Relaxed structures: CrTi3ZrN5

In CrTi3ZrN5, every Zr atom was replaced by Mo or Hf. Each began in the structure of CrTi3ZrN5, and the atoms and the lattice relaxed within its symmetry.

CrTi3MoN5 (I4mm), held on the lattice of CrTi3ZrN5, spin-polarized, relaxed in PBEsol:
{"group": "I4mm", "cell": {"a": 3.032, "c": 21.238}, "sites": [["Cr", "2a", 0, 0, 0.9945], ["Mo", "2a", 0, 0, 0.6036], ["N", "2a", 0, 0, 0.094], ["N", "2a", 0, 0, 0.3009], ["N", "2a", 0, 0, 0.5013], ["N", "2a", 0, 0, 0.7042], ["N", "2a", 0, 0, 0.8999], ["Ti", "2a", 0, 0, 0.1974], ["Ti", "2a", 0, 0, 0.4036], ["Ti", "2a", 0, 0, 0.8007]]}
